Cubic Sc3LaB from first principles

Sc3LaB was modelled from Sc3InN (Pm-3m) by replacing In by La, then replacing N by B.

How was it computed?
We optimised the atoms and lattice with plane-wave LDA in Quantum ESPRESSO, keeping the symmetry. For comparison we relaxed it with the machine-learned potential MACE-MPA-0, rSCAN (VASP) and RPBE (VASP).

Computing times, on virtual CPUs of a shared server
Method | k-points | One run
LDA (Quantum ESPRESSO) | 8×8×8 | 2.5 min on 1 CPU
RPBE (VASP) | 8×8×8 | not given
rSCAN (VASP) | 8×8×8 | not given
MACE-MPA-0 | n/a | under 1 s on 1 CPU
One run is the wall time to compute the 5-atom cell from scratch, at fixed geometry with those k-points, plus any analysis of its bands, orbitals and charges, which differs between methods.

The density of states is a broadened average over interpolated bands, and can be 20% or more from the value at the Fermi level itself.

Where are the atoms?
The crystal is cubic (Pm-3m). Its primitive cell in POSCAR format:
Sc3LaB
1.0
4.7413 0 0
0 4.7413 0
0 0 4.7413
B Sc La
1 3 1
Direct
0.5 0.5 0.5
0.5 0.5 0
0.5 0 0.5
0 0.5 0.5
0 0 0

What does the calculation predict?
Property | Method and value
Formation energy (eV/atom) | LDA gives −0.013, MACE-MPA-0 gives −0.028, rSCAN gives −0.047, RPBE gives −0.015
Volume per atom (Å³) | LDA gives 21.32, MACE-MPA-0 gives 22.62, rSCAN gives 23.12, RPBE gives 23.90
Bulk modulus (GPa) | LDA gives 68, MACE-MPA-0 gives 54
Density of states at E_F (states/eV per atom) | LDA gives 1.40, rSCAN gives 1.40, RPBE gives 1.53
Shear modulus (GPa) | LDA gives 27, MACE-MPA-0 gives 36
Highest phonon at Γ (cm⁻¹) | LDA gives 444, MACE-MPA-0 gives 225, RPBE gives 381

It has no band gap in LDA, and the states at the Fermi level are mainly Sc d and La d.

What is known of its stability?
At 0 K, LDA finds no imaginary vibration at the zone centre, though MACE-MPA-0 finds it unstable, with imaginary vibration at the zone centre (down to 64i cm⁻¹).